Relaxed structures: In4Al3AsSb6

One point defect at a time was put into In4Al3AsSb6: As-on-In antisite (site 3 of 4); Sb vacancy (site 2 of 6). The perfect cell has 28 atoms. Its lattice was held, and the atoms relaxed.

In4Al3AsSb6 (P1), relaxed in r2SCAN:
28
Lattice="0 -8.9268 0 -9.7247 -2.2317 -0.0098 4.0844 4.4634 -10.1628" pbc="T T T"
Al -5.633 -6.695 -10.072
Al -5.633 -2.232 -10.072
Sb 2.633 -2.232 -9.676
Sb 2.633 2.231 -9.676
In -1.932 -4.463 -8.568
In -1.932 0.001 -8.568
Sb -3.63 -6.695 -8.285
Sb -3.63 -2.231 -8.285
Al 1.451 -2.232 -7.255
Al 1.451 2.231 -7.255
As 0.198 -4.464 -6.95
As 0.198 -0.001 -6.95
Al -4.751 -6.695 -5.868
Al -4.751 -2.231 -5.868
Sb -6.228 -4.463 -5.526
Sb -6.228 0 -5.526
In -0.996 -4.463 -4.561
In -0.996 0.001 -4.561
Sb -2.662 -6.695 -4.207
Sb -2.662 -2.231 -4.207
In -7.212 -8.927 -2.871
In -7.212 -4.463 -2.871
Sb 0.876 -4.464 -2.431
Sb 0.876 0 -2.431
In -3.459 -6.695 -1.502
In -3.459 -2.232 -1.502
Sb -5.075 -8.927 -1.057
Sb -5.075 -4.464 -1.057

In4Al3AsSb6 (P1), relaxed in PBEsol:
28
Lattice="0 -8.8991 0 -9.6669 -2.2248 -0.014 4.0557 4.4496 -10.1157" pbc="T T T"
Al -5.602 -6.674 -10.029
Al -5.602 -2.225 -10.029
Sb 2.613 -2.225 -9.631
Sb 2.613 2.224 -9.631
In -1.921 -4.449 -8.529
In -1.921 0.001 -8.529
Sb -3.605 -6.674 -8.251
Sb -3.605 -2.224 -8.251
Al 1.433 -2.225 -7.222
Al 1.433 2.224 -7.222
As 0.195 -4.45 -6.918
As 0.195 -0.001 -6.918
Al -4.731 -6.674 -5.845
Al -4.731 -2.224 -5.845
Sb -6.198 -4.449 -5.5
Sb -6.198 0 -5.5
In -0.994 -4.448 -4.544
In -0.994 0.001 -4.544
Sb -2.646 -6.674 -4.191
Sb -2.646 -2.224 -4.191
In -7.171 -8.899 -2.858
In -7.171 -4.45 -2.858
Sb 0.867 -4.45 -2.424
Sb 0.867 -0.001 -2.424
In -3.436 -6.675 -1.499
In -3.436 -2.225 -1.499
Sb -5.042 -8.9 -1.053
Sb -5.042 -4.45 -1.053

In4Al3AsSb6 (P1), relaxed in r2SCAN+D4:
28
Lattice="0 -8.8985 0 -9.6798 -2.2246 -0.0145 4.0607 4.4493 -10.1284" pbc="T T T"
Al -5.611 -6.674 -10.041
Al -5.611 -2.225 -10.041
Sb 2.617 -2.225 -9.642
Sb 2.617 2.224 -9.642
In -1.925 -4.449 -8.541
In -1.925 0.001 -8.541
Sb -3.616 -6.674 -8.26
Sb -3.616 -2.224 -8.26
Al 1.439 -2.225 -7.231
Al 1.439 2.224 -7.231
As 0.196 -4.45 -6.928
As 0.196 -0.001 -6.928
Al -4.735 -6.674 -5.852
Al -4.735 -2.224 -5.852
Sb -6.204 -4.449 -5.511
Sb -6.204 0 -5.511
In -0.993 -4.449 -4.549
In -0.993 0.001 -4.549
Sb -2.653 -6.674 -4.198
Sb -2.653 -2.224 -4.198
In -7.18 -8.899 -2.864
In -7.18 -4.449 -2.864
Sb 0.867 -4.45 -2.423
Sb 0.867 0 -2.423
In -3.439 -6.674 -1.5
In -3.439 -2.225 -1.5
Sb -5.051 -8.899 -1.056
Sb -5.051 -4.45 -1.056

A neutral As-on-In antisite (site 3 of 4) in In4Al3AsSb6 (P1), 28-atom cell, relaxed in r2SCAN:
28
Lattice="0 -8.9268 0 -9.7247 -2.2317 -0.0098 4.0844 4.4634 -10.1628" pbc="T T T"
Al -5.661 -6.698 -10.094
Al -5.662 -2.232 -10.105
Sb 2.623 -2.23 -9.669
Sb 2.618 2.228 -9.673
In -1.917 -4.461 -8.577
As -1.949 -0.002 -8.547
Sb -3.642 -6.712 -8.331
Sb -3.652 -2.216 -8.336
Al 1.482 -2.222 -7.227
Al 1.472 2.223 -7.232
As 0.212 -4.461 -6.952
As 0.288 -0.001 -6.899
Al -4.703 -6.716 -5.872
Al -4.734 -2.215 -5.884
Sb -6.17 -4.478 -5.534
Sb -6.203 0.011 -5.522
In -0.999 -4.46 -4.576
In -0.987 -0.003 -4.569
Sb -2.65 -6.692 -4.181
Sb -2.669 -2.235 -4.195
In -7.223 -8.929 -2.885
In -7.225 -4.462 -2.896
Sb 0.87 -4.463 -2.451
Sb 0.871 -0.001 -2.436
In -3.489 -6.679 -1.473
In -3.49 -2.239 -1.48
Sb -5.092 -8.923 -1.069
Sb -5.154 -4.459 -0.992

A neutral As-on-In antisite (site 3 of 4) in In4Al3AsSb6 (P1), 28-atom cell, relaxed in PBEsol:
28
Lattice="0 -8.8991 0 -9.6669 -2.2248 -0.014 4.0557 4.4496 -10.1157" pbc="T T T"
Al -5.621 -6.681 -10.051
Al -5.623 -2.224 -10.058
Sb 2.614 -2.225 -9.621
Sb 2.602 2.221 -9.629
In -1.912 -4.447 -8.539
As -1.921 -0.003 -8.502
Sb -3.607 -6.696 -8.292
Sb -3.619 -2.206 -8.293
Al 1.459 -2.219 -7.198
Al 1.447 2.222 -7.206
As 0.204 -4.446 -6.922
As 0.257 0 -6.884
Al -4.689 -6.695 -5.851
Al -4.72 -2.211 -5.862
Sb -6.147 -4.464 -5.507
Sb -6.181 0.008 -5.5
In -0.997 -4.446 -4.558
In -0.997 -0.003 -4.551
Sb -2.64 -6.669 -4.163
Sb -2.658 -2.231 -4.179
In -7.181 -8.902 -2.872
In -7.179 -4.449 -2.877
Sb 0.864 -4.45 -2.443
Sb 0.862 -0.002 -2.435
In -3.459 -6.656 -1.467
In -3.464 -2.23 -1.478
Sb -5.057 -8.893 -1.066
Sb -5.109 -4.442 -0.988

A neutral As-on-In antisite (site 3 of 4) in In4Al3AsSb6 (P1), 28-atom cell, relaxed in r2SCAN+D4:
28
Lattice="0 -8.8985 0 -9.6798 -2.2246 -0.0145 4.0607 4.4493 -10.1284" pbc="T T T"
Al -5.64 -6.677 -10.063
Al -5.641 -2.225 -10.075
Sb 2.606 -2.223 -9.635
Sb 2.601 2.221 -9.639
In -1.912 -4.447 -8.551
As -1.941 -0.002 -8.515
Sb -3.627 -6.692 -8.308
Sb -3.638 -2.209 -8.312
Al 1.47 -2.216 -7.203
Al 1.459 2.217 -7.209
As 0.21 -4.447 -6.932
As 0.291 -0.002 -6.874
Al -4.685 -6.694 -5.857
Al -4.719 -2.208 -5.87
Sb -6.145 -4.465 -5.52
Sb -6.179 0.012 -5.509
In -0.996 -4.446 -4.565
In -0.985 -0.004 -4.556
Sb -2.641 -6.671 -4.17
Sb -2.661 -2.229 -4.186
In -7.191 -8.901 -2.88
In -7.193 -4.448 -2.89
Sb 0.862 -4.449 -2.443
Sb 0.862 -0.001 -2.428
In -3.472 -6.656 -1.471
In -3.472 -2.234 -1.478
Sb -5.068 -8.895 -1.069
Sb -5.133 -4.444 -0.987

A neutral Sb vacancy (site 2 of 6) in In4Al3AsSb6 (P1), 28-atom cell, relaxed in r2SCAN:
27
Lattice="0 -8.9268 0 -9.7247 -2.2317 -0.0098 4.0844 4.4634 -10.1628" pbc="T T T"
Al -5.513 -2.224 -10.064
Sb 2.636 -2.191 -9.685
Sb 2.648 2.195 -9.684
In -2.347 -4.98 -8.261
Sb -3.485 -2.248 -8.319
In -2.217 0.406 -8.33
Al 1.406 -2.272 -7.253
Al 1.481 2.269 -7.213
As 0.119 -4.512 -6.989
As 0.21 0.035 -6.994
Al -4.487 -6.641 -6.019
Al -4.706 -2.22 -5.964
Sb -6.143 -4.497 -5.622
Sb -6.077 0.082 -5.618
In -0.966 -0.002 -4.603
In -0.94 -4.469 -4.539
Sb -2.643 -2.238 -4.228
Sb -2.63 -6.695 -4.119
In -7.043 -8.857 -2.898
In -7.064 -4.513 -2.899
Sb 1.021 0.011 -2.559
Sb 0.953 -4.459 -2.442
In -3.505 -2.209 -1.541
In -3.636 -6.715 -1.389
Sb -5.135 -4.39 -0.867
Sb -5.177 -9.006 -0.807
Al -0.335 -0.001 -0.294

A neutral Sb vacancy (site 2 of 6) in In4Al3AsSb6 (P1), 28-atom cell, relaxed in PBEsol:
27
Lattice="0 -8.8991 0 -9.6669 -2.2248 -0.014 4.0557 4.4496 -10.1157" pbc="T T T"
Al -5.484 -2.221 -10.013
Sb 2.602 -2.185 -9.648
Sb 2.625 2.186 -9.633
Sb -3.454 -2.235 -8.279
In -2.367 -4.94 -8.179
In -2.288 0.443 -8.205
Al 1.388 -2.262 -7.209
Al 1.468 2.258 -7.162
As 0.097 -4.502 -6.956
As 0.18 0.041 -6.96
Al -4.311 -6.637 -6.22
Al -4.715 -2.224 -5.947
Sb -6.071 -4.547 -5.631
Sb -6.005 0.12 -5.617
In -0.966 0.011 -4.557
In -0.945 -4.465 -4.504
Sb -2.649 -2.231 -4.208
Sb -2.657 -6.672 -4.109
In -6.973 -8.82 -2.913
In -6.979 -4.516 -2.914
Sb -8.62 -2.221 -2.577
Sb 0.952 -4.444 -2.431
In -3.488 -2.21 -1.525
In -3.649 -6.687 -1.376
Sb -5.172 -8.993 -0.77
Sb -5.145 -4.36 -0.799
Al -0.3 -0.003 -0.282

A neutral Sb vacancy (site 2 of 6) in In4Al3AsSb6 (P1), 28-atom cell, relaxed in r2SCAN+D4:
27
Lattice="0 -8.8985 0 -9.6798 -2.2246 -0.0145 4.0607 4.4493 -10.1284" pbc="T T T"
Al -5.496 -2.219 -10.034
Sb 2.616 -2.188 -9.652
Sb 2.636 2.191 -9.647
Sb -3.481 -2.241 -8.287
In -2.222 0.396 -8.282
In -2.355 -4.952 -8.211
Al 1.391 -2.267 -7.225
Al 1.471 2.262 -7.183
As 0.105 -4.502 -6.958
As 0.202 0.036 -6.963
Al -4.394 -6.61 -6.113
Al -4.708 -2.211 -5.942
Sb -6.105 -4.504 -5.622
Sb -6.032 0.11 -5.619
In -0.969 0.004 -4.574
In -0.948 -4.462 -4.509
Sb -2.644 -2.231 -4.214
Sb -2.643 -6.676 -4.108
In -7 -8.822 -2.91
In -7.02 -4.504 -2.907
Sb -8.65 -2.213 -2.571
Sb 0.95 -4.443 -2.431
In -3.488 -2.204 -1.53
In -3.635 -6.699 -1.377
Sb -5.122 -4.372 -0.851
Sb -5.171 -8.989 -0.79
Al -0.318 -0.001 -0.291
